Cu3SbTe2Se2 (C2)

This crystal was derived from Cu3SbSe4 (I-42m) by replacing 50% of the Se by Te in an ordered pattern.

How was it computed?
VASP relaxed the cell in PBEsol, with PBE PAW potentials (Cu, Se, Sb, Te), a 500 eV cutoff, Gaussian smearing of 0.1 eV. That geometry also served for the hybrid HSE06 (VASP) and r2SCAN (VASP). A copy was also relaxed with the machine-learned potential PET-OMAD-S.

Computing times, on virtual CPUs of a shared Intel Xeon server
Method | k-points | One run
PBEsol (VASP) | 10×10×10 | 2.8 min on 16 CPUs
r2SCAN (VASP) | 10×10×10 | 18 min on 16 CPUs
HSE06 (VASP) | 8×8×8 | 5.1 h on 16 CPUs
PET-OMAD-S | n/a | under 1 s on 1 CPU
One run is the wall time to compute the 8-atom cell from scratch, at fixed geometry with those k-points, plus any analysis of its bands, orbitals and charges, which differs between methods. HSE06 (VASP) takes its exact exchange from every second k-point along each axis.

HSE06 tends to make a metal's bands too wide and its moments too large, so a GGA is often nearer to measurement. The density of states is a broadened average over interpolated bands, and can be 20% or more from the value at the Fermi level itself.

Where are the atoms?
The crystal is monoclinic, C2 (No. 5), with a = 12.935 Å, b = 5.829 Å, c = 5.835 Å, β = 116.6°. Its sites are Cu 2a (0, 0.977, 0), 4c (0.2504, 0.497, 0.275); Se 4c (0.1363, 0.771, 0.360); Te 4c (0.3637, 0.729, 0.097); Sb 2b (0, 0.529, 1/2).

What does the calculation predict?
Formation energy (eV/atom): PBEsol gives −0.084, PET-OMAD-S gives −0.077
Volume per atom (Å³): PBEsol gives 24.59, PET-OMAD-S gives 24.61
Bulk modulus (GPa): PET-OMAD-S gives 60
Density of states within 0.4 eV of E_F (states/eV per atom): PBEsol gives 0.40, HSE06 gives 0.16, r2SCAN gives 0.36

It has no band gap in PBEsol, and the states at the Fermi level are mainly Cu d, Te p and Se p. It has none in HSE06 either.

What is known of its stability?
At 0 K, PET-OMAD-S finds no imaginary vibration in a supercell of 64 atoms. Its PBEsol energy of mixing from Cu3SbSe4 and Cu3SbTe4 in the I-42m structure is +6 meV/atom.